Relaxed structures: TaCoW2

Biaxial strain was applied to TaCoW2 in the (001) plane. Positive strain is tensile. The atoms and the rest of the lattice relaxed, so that the only stress is the imposed one.

TaCoW2 (F-43m), +1% biaxial strain in the (001) plane, spin-polarized, not the ground state, relaxed in PBEsol (VASP):
{"group": "I-4m2", "cell": {"a": 4.433, "c": 6.138}, "sites": [["Co", "2c", 0, 0.5, 0.25], ["Ta", "2a", 0, 0, 0], ["W", "2b", 0, 0, 0.5], ["W", "2d", 0, 0.5, 0.75]]}

TaCoW2 (F-43m), +2% biaxial strain in the (001) plane, spin-polarized, not the ground state, relaxed in PBEsol (VASP):
{"group": "I-4m2", "cell": {"a": 4.477, "c": 6.075}, "sites": [["Co", "2c", 0, 0.5, 0.25], ["Ta", "2a", 0, 0, 0], ["W", "2b", 0, 0, 0.5], ["W", "2d", 0, 0.5, 0.75]]}

TaCoW2 (F-43m), +3% biaxial strain in the (001) plane, spin-polarized, not the ground state, relaxed in PBEsol (VASP):
{"group": "I-4m2", "cell": {"a": 4.521, "c": 6.016}, "sites": [["Co", "2d", 0, 0.5, 0.75], ["Ta", "2a", 0, 0, 0], ["W", "2b", 0, 0, 0.5], ["W", "2c", 0, 0.5, 0.25]]}

TaCoW2 (F-43m), +3% biaxial strain in the (001) plane, other dimensions held, spin-polarized, not the ground state, relaxed in PBEsol (VASP):
{"group": "I-4m2", "cell": {"a": 4.521, "c": 6.208}, "sites": [["Co", "2d", 0, 0.5, 0.75], ["Ta", "2a", 0, 0, 0], ["W", "2b", 0, 0, 0.5], ["W", "2c", 0, 0.5, 0.25]]}
